Relaxed structures: GaAl3B4N8

In GaAl3B4N8, every Ga atom was replaced by As, Y or In. Each began in the structure of GaAl3B4N8, and the atoms and the lattice relaxed within its symmetry.

InAl3B4N8 (Pmm2), held on the lattice of GaAl3B4N8, relaxed in PBE+D3(BJ) (VASP):
{"group": "Pmm2", "cell": {"a": 2.811, "b": 6.095, "c": 10.028}, "sites": [["Al", "1c", 0.5, 0, 0.689], ["Al", "1d", 0.5, 0.5, 0.5029], ["Al", "1d", 0.5, 0.5, 0.9481], ["B", "1a", 0, 0, 0.4244], ["B", "1a", 0, 0, 0.9653], ["B", "1b", 0, 0.5, 0.7262], ["B", "1c", 0.5, 0, 0.1925], ["In", "1b", 0, 0.5, 0.2339], ["N", "1a", 0, 0, 0.1175], ["N", "1a", 0, 0, 0.5729], ["N", "1b", 0, 0.5, 0.419], ["N", "1b", 0, 0.5, 0.8597], ["N", "1c", 0.5, 0, 0.3446], ["N", "1c", 0.5, 0, 0.8904], ["N", "1d", 0.5, 0.5, 0.11], ["N", "1d", 0.5, 0.5, 0.6704]]}
